Relaxed structures: InBSb2

Superlattices of InBSb2 and AlBSb2 were built with (001) interfaces. Each has n planes of In and then n of Al, and n was varied. Indices refer to the conventional cell of the ordered crystal (P-4m2). Each stands free: its atoms and lattice relaxed, so the two kinds of layer share one in-plane lattice. The two pure crystals are given unstrained, in the same structure.

InBSb2 (P-4m2), relaxed in PBE+D3(BJ) (CP2K):
{"group": "P-4m2", "cell": {"a": 4.079, "c": 6.226}, "sites": [["B", "1a", 0, 0, 0], ["In", "1c", 0.5, 0.5, 0.5], ["Sb", "2g", 0, 0.5, 0.198]]}

AlInB2Sb4 (P-4m2), 1 + 1 superlattice, relaxed in r2SCAN (VASP):
{"group": "P-4m2", "cell": {"a": 4.051, "c": 12.085}, "sites": [["Al", "1b", 0.5, 0.5, 0], ["B", "2e", 0, 0, 0.2425], ["In", "1c", 0.5, 0.5, 0.5], ["Sb", "2g", 0, 0.5, 0.3455], ["Sb", "2g", 0, 0.5, 0.862]]}

AlInB2Sb4 (P-4m2), 1 + 1 superlattice, relaxed in PBEsol (VASP):
{"group": "P-4m2", "cell": {"a": 4.021, "c": 12.052}, "sites": [["Al", "1b", 0.5, 0.5, 0], ["B", "2e", 0, 0, 0.2429], ["In", "1c", 0.5, 0.5, 0.5], ["Sb", "2g", 0, 0.5, 0.3448], ["Sb", "2g", 0, 0.5, 0.8606]]}

AlInB2Sb4 (P-4m2), 1 + 1 superlattice, relaxed in PBE+D3(BJ) (CP2K):
{"group": "P-4m2", "cell": {"a": 4.038, "c": 12.095}, "sites": [["Al", "1b", 0.5, 0.5, 0], ["B", "2e", 0, 0, 0.2415], ["In", "1c", 0.5, 0.5, 0.5], ["Sb", "2g", 0, 0.5, 0.3439], ["Sb", "2g", 0, 0.5, 0.8626]]}

AlInB2Sb4 (P-4m2), 2 + 2 superlattice, relaxed in r2SCAN (VASP):
{"group": "P-4m2", "cell": {"a": 4.051, "c": 24.174}, "sites": [["Al", "2f", 0.5, 0.5, 0.121], ["B", "1a", 0, 0, 0], ["B", "1d", 0, 0, 0.5], ["B", "2e", 0, 0, 0.2422], ["In", "2f", 0.5, 0.5, 0.371], ["Sb", "2g", 0, 0.5, 0.0521], ["Sb", "2g", 0, 0.5, 0.2937], ["Sb", "2g", 0, 0.5, 0.5516], ["Sb", "2g", 0, 0.5, 0.8101]]}

AlInB2Sb4 (P-4m2), 2 + 2 superlattice, relaxed in PBEsol (VASP):
{"group": "P-4m2", "cell": {"a": 4.019, "c": 24.127}, "sites": [["Al", "2f", 0.5, 0.5, 0.1211], ["B", "1a", 0, 0, 0], ["B", "1d", 0, 0, 0.5], ["B", "2e", 0, 0, 0.2425], ["In", "2f", 0.5, 0.5, 0.3711], ["Sb", "2g", 0, 0.5, 0.0515], ["Sb", "2g", 0, 0.5, 0.2933], ["Sb", "2g", 0, 0.5, 0.551], ["Sb", "2g", 0, 0.5, 0.8093]]}

AlInB2Sb4 (P-4m2), 2 + 2 superlattice, relaxed in PBE+D3(BJ) (CP2K):
{"group": "P-4m2", "cell": {"a": 4.036, "c": 24.213}, "sites": [["Al", "2f", 0.5, 0.5, 0.1203], ["B", "1a", 0, 0, 0], ["B", "1d", 0, 0, 0.5], ["B", "2e", 0, 0, 0.241], ["In", "2f", 0.5, 0.5, 0.3703], ["Sb", "2g", 0, 0.5, 0.0518], ["Sb", "2g", 0, 0.5, 0.2921], ["Sb", "2g", 0, 0.5, 0.5514], ["Sb", "2g", 0, 0.5, 0.811]]}

AlBSb2 (P-4m2), relaxed in r2SCAN (VASP):
{"group": "P-4m2", "cell": {"a": 4.008, "c": 5.895}, "sites": [["Al", "1c", 0.5, 0.5, 0.5], ["B", "1a", 0, 0, 0], ["Sb", "2g", 0, 0.5, 0.215]]}

AlBSb2 (P-4m2), relaxed in PBE+D3(BJ) (CP2K):
{"group": "P-4m2", "cell": {"a": 3.995, "c": 5.873}, "sites": [["Al", "1c", 0.5, 0.5, 0.5], ["B", "1a", 0, 0, 0], ["Sb", "2g", 0, 0.5, 0.2151]]}
